Tetragonal HfZr2NbN4 from first principles

The starting structure is that of NbN (Fm-3m), with 1/2 of the Nb replaced by Zr and 1/4 of the Nb replaced by Hf in one ordered arrangement.

r2SCAN: meta-GGA DFT (our DFT code), gave the structure
PBEsol: plane-wave DFT (our DFT code), relaxed for itself
RPA@r2SCAN: random-phase approximation (VASP), at the r2SCAN geometry
PET-OMat-S: machine-learned potential, relaxed for itself

Computing times, on virtual CPUs of a shared AMD EPYC server
Method | k-points | One run
r2SCAN (our DFT code) | 11×11×11 | 72 s on 1 CPU
r2SCAN (VASP) | 11×11×11 | not given
PBEsol (our DFT code) | 11×11×11 | 50 s on 1 CPU
TM (VASP) | 11×11×11 | not given
r2SCAN (our DFT code, second run) | 11×11×11 | 67 s on 1 CPU
HSE06 (our DFT code) | 9×9×9 | 49 s on 8 CPUs
RPA@r2SCAN (VASP) | n/a | not given
PET-OMat-S | n/a | under 1 s on 1 CPU
PBEsol+DMFT (w2dynamics) | 12×12×12 | not given
One run is the wall time to compute the 8-atom cell from scratch, at fixed geometry with those k-points, plus any analysis of its bands, orbitals and charges, which differs between methods. The RPA's time for a cell covers about twenty starts of its program, on the primitive cell and several k-meshes, which count as one run. DMFT's k-points and times are for primitive cells, which can have fewer atoms, and one run covers its bands and all the iterations of its loop.

The RPA's numerical error is about 5 meV per atom in a crystal with a clear gap and 15 in one without, or at times three times that, so it doesn't resolve smaller differences. The density of states is a broadened average over interpolated bands, and can be 20% or more from the value at the Fermi level itself.

Formation energy (eV/atom): r2SCAN gives −1.723, PBEsol gives −1.726, RPA@r2SCAN gives −1.634, PET-OMat-S gives −1.604
Volume per atom (Å³): r2SCAN gives 11.62, PBEsol gives 11.37, PET-OMat-S gives 11.73
Bulk modulus (GPa): PET-OMat-S gives 254
Density of states at E_F (states/eV per atom): r2SCAN gives 0.38, PBEsol gives 0.38

It has no band gap in r2SCAN, and the states at the Fermi level are mainly Nb d and Zr d. It has none in HSE06 either. Dynamical mean-field theory (PBEsol+DMFT in w2dynamics; U = 3.1 eV and J = 0.48 eV on Nb d; a static U of 6 eV on N p) describes the paramagnet at 600 K. Such results depend on U and J, and some true Mott insulators stay metals. The paramagnet is a Fermi liquid. It has a mass enhancement of 1.1 and no large unscreened d moment.

At 0 K, PET-OMat-S finds a vibration that is very soft or unstable.

The crystal is tetragonal, I4/mmm (No. 139), with a = 4.530 Å, c = 9.059 Å. Its sites are N 4e (0, 0, 0.255), 4c (0, 1/2, 0); Zr 4d (0, 1/2, 1/4); Nb 2a (0, 0, 0); Hf 2b (0, 0, 1/2).